La3Ni2S6 (I4/mmm)

La3Ni2S6 was modelled from La3Ni2O6 (I4/mmm) by replacing O by S.

Our DFT code relaxed the cell in r2SCAN, with our DFT code's soft PAW datasets, plane waves to 500 eV, Gaussian smearing of 0.1 eV. A copy was also relaxed with the hybrid HSE06 (our DFT code) and PBEsol (our DFT code).

Computing times, on virtual CPUs of a shared AMD EPYC server
Method | k-points | One run
r2SCAN (our DFT code) | 7×7×7 | 82 s on 1 CPU
r2SCAN (VASP) | 7×7×7 | not given
PBEsol (our DFT code) | 7×7×7 | 34 s on 1 CPU
r2SCAN (our DFT code, second run) | 7×7×7 | 48 s on 1 CPU
HSE06 (our DFT code) | 7×7×7 | 56 s on 12 CPUs
HSEsol (our DFT code) | 7×7×7 | 66 s on 12 CPUs
PBEsol+DMFT (w2dynamics) | 8×8×8 | not given
One run is the wall time to compute the 11-atom cell from scratch, at fixed geometry with those k-points, plus any analysis of its bands, orbitals and charges, which differs between methods. DMFT's k-points and times are for primitive cells, which can have fewer atoms, and one run covers its bands and all the iterations of its loop.

The properties listed below are for a state with no moment on Ni. The formation energy's elemental references include the S8 molecule. HSE06 tends to make a metal's bands too wide and its moments too large, so a GGA is often nearer to measurement. The density of states is a broadened average over interpolated bands, and can be 20% or more from the value at the Fermi level itself.

The crystal is tetragonal (I4/mmm). Its primitive cell in extended XYZ format, in Å:
11
Lattice="0 -4.6386 0 -4.6386 0 0 2.3193 -2.3193 -11.2259" pbc="T T T"
S -2.319 -4.639 -5.613
S 0 -2.319 -5.613
S -2.319 -4.639 -9.361
S 0 -2.319 -1.865
S 0 -2.319 -9.361
S -2.319 -4.639 -1.865
Ni -2.319 -2.319 -1.502
Ni 0 -4.639 -9.724
La 0 0 0
La -2.319 -2.319 -7.17
La 0 -4.639 -4.056

Formation energy (eV/atom): r2SCAN gives −1.721, HSE06 gives −1.698, PBEsol gives −1.536
Volume per atom (Å³): r2SCAN gives 21.96, HSE06 gives 21.99, PBEsol gives 20.93
Bulk modulus (GPa): PBEsol gives 80
Density of states within 0.4 eV of E_F (states/eV per atom): r2SCAN gives 0.45, HSE06 gives 0.17, PBEsol gives 0.56
Shear modulus (GPa): PBEsol gives 31
Debye temperature from elasticity (K): PBEsol gives 293

It has no band gap in r2SCAN, and the states at the Fermi level are mainly Ni d. It has none in HSE06 or HSEsol either. Dynamical mean-field theory (PBEsol+DMFT in w2dynamics; U = 8.9 eV and J = 0.93 eV on Ni d; a static U of 3 eV on S p; no 4f states) describes the paramagnet at 600 K. Such results depend on U and J, and some true Mott insulators stay metals. The paramagnet is a Fermi liquid. It has a mass enhancement of 1.9 and no large unscreened d moment.

At 0 K, PBEsol finds no imaginary vibration at the zone centre.